CuCo2MnGe2 (P-3m1)

The starting structure is that of MnCoGe (P6_3/mmc), with half of the Mn replaced by Cu in one ordered arrangement.

The geometry is from PBEsol (GPAW, 650 eV cutoff) under symmetry constraints. Values from the machine-learned potential PET-OMat-S follow a separate relaxation.

Computing times, on virtual CPUs of a shared server
Method | k-points | One run
PBEsol (GPAW) | 11×11×8 | 4 min on 8 CPUs
PET-OMat-S | n/a | under 1 s on 1 CPU
One run is the wall time to compute the 6-atom cell from scratch, at fixed geometry with those k-points, plus any analysis of its bands, orbitals and charges, which differs between methods.

The density of states is a broadened average over interpolated bands, and can be 20% or more from the value at the Fermi level itself. The formation energy's elemental references include antiferromagnetic fcc Mn. The spins were started parallel, and another order may lie lower.

data_CuCo2MnGe2
_symmetry_space_group_name_H-M 'P-3m1'
_symmetry_Int_Tables_number 164
_cell_length_a 4.02
_cell_length_b 4.02
_cell_length_c 5.13
_cell_angle_alpha 90
_cell_angle_beta 90
_cell_angle_gamma 120
loop_
_atom_site_label
_atom_site_fract_x
_atom_site_fract_y
_atom_site_fract_z
Mn1 0 0 0.5
Co1 0.6667 0.3333 0.2395
Cu1 0 0 0
Ge1 0.3333 0.6667 0.2632

At 0 K, PET-OMat-S finds no imaginary vibration in a supercell of 48 atoms.

Property | PBEsol | PET-OMat-S
Formation energy (eV/atom) | −0.129 | −0.118
Spin moment per atom (μB) | 0.60 | n/a
Volume per atom (Å³) | 11.97 | 12.45
Bulk modulus (GPa) | n/a | 148
Density of states at E_F (states/eV per atom) | 0.80 | n/a

It has no band gap in PBEsol, and the states at the Fermi level are mainly Co d and Mn d.